Relaxed structures: Ba3Fe2AlO9

In Ba3Fe2AlO9, one Ba atom in 9 (site 2 of 2) was replaced by Ca or Sr. All runs used one cell of 45 atoms, in which the atoms and the lattice relaxed.

Ba3Fe2AlO9 (P-3m1), spin-polarized, relaxed in r2SCAN:
{"group": "P-3m1", "cell": {"a": 5.533, "c": 6.78}, "sites": [["Al", "1b", 0, 0, 0.5], ["Ba", "1a", 0, 0, 0], ["Ba", "2d", "1/3", "2/3", 0.3305], ["Fe", "2d", "1/3", "2/3", 0.8252], ["O", "3e", 0, 0.5, 0], ["O", "6i", 0.1677, 0.3355, 0.6683]]}

Ba3Fe2AlO9 (P-3m1), spin-polarized, relaxed in PBEsol:
{"group": "P-3m1", "cell": {"a": 5.486, "c": 6.724}, "sites": [["Al", "1b", 0, 0, 0.5], ["Ba", "1a", 0, 0, 0], ["Ba", "2d", "1/3", "2/3", 0.3301], ["Fe", "2d", "1/3", "2/3", 0.826], ["O", "3e", 0, 0.5, 0], ["O", "6i", 0.1683, 0.3366, 0.6689]]}

Ba3Fe2AlO9 (P-3m1), spin-polarized, relaxed in r2SCAN+rVV10:
{"group": "P-3m1", "cell": {"a": 5.514, "c": 6.757}, "sites": [["Al", "1b", 0, 0, 0.5], ["Ba", "1a", 0, 0, 0], ["Ba", "2d", "1/3", "2/3", 0.3307], ["Fe", "2d", "1/3", "2/3", 0.8254], ["O", "3e", 0, 0.5, 0], ["O", "6i", 0.1677, 0.3354, 0.6683]]}

Ca substituting for Ba (site 2 of 2) in Ba3Fe2AlO9 (P-3m1), 1 in 9, spin-polarized, relaxed in r2SCAN:
{"group": "R3", "cell": {"a": 9.556, "c": 20.294}, "sites": [["Al", "9b", 0.0151, 0.6784, 0.8365], ["Ba", "3a", 0, 0, 0.5555], ["Ba", "3a", 0, 0, 0.8925], ["Ba", "9b", 0.0004, 0.669, 0.0001], ["Ba", "9b", 0.0025, 0.3346, 0.1106], ["Ca", "3a", 0, 0, 0.2265], ["Fe", "3a", 0, 0, 0.0604], ["Fe", "3a", 0, 0, 0.3907], ["Fe", "3a", 0, 0, 0.73], ["Fe", "9b", 0.0057, 0.334, 0.2757], ["O", "9b", 0.0003, 0.8376, 0.1139], ["O", "9b", 0.0007, 0.4959, 0.2233], ["O", "9b", 0.0007, 0.8278, 0.7797], ["O", "9b", 0.0008, 0.1625, 0.327], ["O", "9b", 0.0015, 0.1665, 0.002], ["O", "9b", 0.0054, 0.5056, 0.8872], ["O", "9b", 0.1582, 0.1574, 0.4386], ["O", "9b", 0.1592, 0.489, 0.3299], ["O", "9b", 0.1651, 0.3391, 0.8903]]}

Ca substituting for Ba (site 2 of 2) in Ba3Fe2AlO9 (P-3m1), 1 in 9, spin-polarized, relaxed in PBEsol:
{"group": "R3", "cell": {"a": 9.455, "c": 20.071}, "sites": [["Al", "9b", 0.003, 0.6673, 0.834], ["Ba", "3a", 0, 0, 0.5562], ["Ba", "3a", 0, 0, 0.8904], ["Ba", "9b", 0, 0.6674, 0.9998], ["Ba", "9b", 0.0007, 0.3338, 0.1103], ["Ca", "3a", 0, 0, 0.2276], ["Fe", "3a", 0, 0, 0.0601], ["Fe", "3a", 0, 0, 0.3904], ["Fe", "3a", 0, 0, 0.7252], ["Fe", "9b", 0.0007, 0.3317, 0.2755], ["O", "9b", 0.0001, 0.497, 0.2227], ["O", "9b", 0.0002, 0.1616, 0.3305], ["O", "9b", 0.0014, 0.8346, 0.7773], ["O", "9b", 0.0017, 0.1686, 0], ["O", "9b", 0.0078, 0.5029, 0.8894], ["O", "9b", 0.1619, 0.1616, 0.1119], ["O", "9b", 0.1657, 0.497, 0.3324], ["O", "9b", 0.1659, 0.1649, 0.4433], ["O", "9b", 0.1696, 0.3412, 0.8894]]}

Ca substituting for Ba (site 2 of 2) in Ba3Fe2AlO9 (P-3m1), 1 in 9, spin-polarized, relaxed in r2SCAN+rVV10:
{"group": "R3", "cell": {"a": 9.516, "c": 20.195}, "sites": [["Al", "9b", 0.0107, 0.6741, 0.1685], ["Ba", "3a", 0, 0, 0.2249], ["Ba", "3a", 0, 0, 0.889], ["Ba", "9b", 0.0006, 0.6686, 0.3333], ["Ba", "9b", 0.0016, 0.334, 0.4438], ["Ca", "3a", 0, 0, 0.5594], ["Fe", "3a", 0, 0, 0.0621], ["Fe", "3a", 0, 0, 0.3932], ["Fe", "3a", 0, 0, 0.7242], ["Fe", "9b", 0.0044, 0.3336, 0.6088], ["O", "9b", 0.0003, 0.1612, 0.6619], ["O", "9b", 0.0004, 0.4957, 0.5564], ["O", "9b", 0.0005, 0.8382, 0.4467], ["O", "9b", 0.0006, 0.8285, 0.1125], ["O", "9b", 0.0016, 0.1666, 0.3348], ["O", "9b", 0.0066, 0.505, 0.2212], ["O", "9b", 0.1598, 0.49, 0.6635], ["O", "9b", 0.1609, 0.1599, 0.774], ["O", "9b", 0.1673, 0.3404, 0.2235]]}

Sr substituting for Ba (site 2 of 2) in Ba3Fe2AlO9 (P-3m1), 1 in 9, spin-polarized, relaxed in r2SCAN:
{"group": "R3", "cell": {"a": 9.612, "c": 20.446}, "sites": [["Al", "9b", 0.0013, 0.6491, 0.5036], ["Ba", "3a", 0, 0, 0.5544], ["Ba", "3a", 0, 0, 0.8945], ["Ba", "9b", 0.0035, 0.3349, 0.1099], ["Ba", "9b", 0.0052, 0.6672, 0.6675], ["Fe", "3a", 0, 0, 0.0585], ["Fe", "3a", 0, 0, 0.39], ["Fe", "3a", 0, 0, 0.7314], ["Fe", "9b", 0.0146, 0.3342, 0.2731], ["O", "9b", 0.0002, 0.8288, 0.7794], ["O", "9b", 0.0002, 0.1557, 0.0086], ["O", "9b", 0.0007, 0.4981, 0.2227], ["O", "9b", 0.0011, 0.4943, 0.558], ["O", "9b", 0.0012, 0.1684, 0.3263], ["O", "9b", 0.0017, 0.5049, 0.8863], ["O", "9b", 0.1558, 0.1549, 0.4362], ["O", "9b", 0.1582, 0.4878, 0.3284], ["O", "9b", 0.1664, 0.1662, 0.1169], ["Sr", "3a", 0, 0, 0.2214]]}

Sr substituting for Ba (site 2 of 2) in Ba3Fe2AlO9 (P-3m1), 1 in 9, spin-polarized, relaxed in PBEsol:
{"group": "R3", "cell": {"a": 9.476, "c": 20.111}, "sites": [["Al", "9b", 0.0016, 0.667, 0.8337], ["Ba", "3a", 0, 0, 0.5563], ["Ba", "3a", 0, 0, 0.8904], ["Ba", "9b", 0, 0.6673, 0], ["Ba", "9b", 0.0005, 0.3336, 0.1101], ["Fe", "3a", 0, 0, 0.0589], ["Fe", "3a", 0, 0, 0.3906], ["Fe", "3a", 0, 0, 0.7251], ["Fe", "9b", 0.001, 0.3321, 0.2753], ["O", "9b", 0, 0.1641, 0.3317], ["O", "9b", 0.0008, 0.835, 0.7771], ["O", "9b", 0.001, 0.1669, 0.0005], ["O", "9b", 0.0046, 0.5011, 0.8895], ["O", "9b", 0.163, 0.1627, 0.1118], ["O", "9b", 0.1642, 0.3335, 0.5562], ["O", "9b", 0.1657, 0.1652, 0.4435], ["O", "9b", 0.166, 0.4981, 0.3328], ["O", "9b", 0.1678, 0.3377, 0.8895], ["Sr", "3a", 0, 0, 0.2236]]}

Sr substituting for Ba (site 2 of 2) in Ba3Fe2AlO9 (P-3m1), 1 in 9, spin-polarized, relaxed in r2SCAN+rVV10:
{"group": "R3", "cell": {"a": 9.545, "c": 20.264}, "sites": [["Al", "9b", 0.0116, 0.6774, 0.1683], ["Ba", "3a", 0, 0, 0.2256], ["Ba", "3a", 0, 0, 0.8886], ["Ba", "9b", 0.0005, 0.6698, 0.3337], ["Ba", "9b", 0.0019, 0.3337, 0.4434], ["Fe", "3a", 0, 0, 0.0622], ["Fe", "3a", 0, 0, 0.3911], ["Fe", "3a", 0, 0, 0.7243], ["Fe", "9b", 0.0088, 0.3341, 0.6077], ["O", "9b", 0.0002, 0.1653, 0.6624], ["O", "9b", 0.0003, 0.4966, 0.5564], ["O", "9b", 0.0004, 0.1601, 0.3379], ["O", "9b", 0.0004, 0.8362, 0.4477], ["O", "9b", 0.003, 0.504, 0.2208], ["O", "9b", 0.1594, 0.4902, 0.6631], ["O", "9b", 0.1595, 0.1589, 0.7732], ["O", "9b", 0.1624, 0.6667, 0.7789], ["O", "9b", 0.1641, 0.3358, 0.224], ["Sr", "3a", 0, 0, 0.5557]]}
